Relaxed structures: GaAl3O6

In GaAl3O6, every Al atom was replaced by Sc, In or Lu. Each began in the structure of GaAl3O6, and the atoms and the lattice relaxed within its symmetry.

GaLu3O6 (R3), relaxed in PBE (VASP):
{"group": "R3", "cell": {"a": 5.54, "c": 14.636}, "sites": [["Ga", "3a", 0, 0, 0.8526], ["Lu", "3a", 0, 0, 0.1413], ["Lu", "3a", 0, 0, 0.358], ["Lu", "3a", 0, 0, 0.6387], ["O", "9b", 0.0439, 0.3419, 0.9158], ["O", "9b", 0.0543, 0.6784, 0.4206]]}
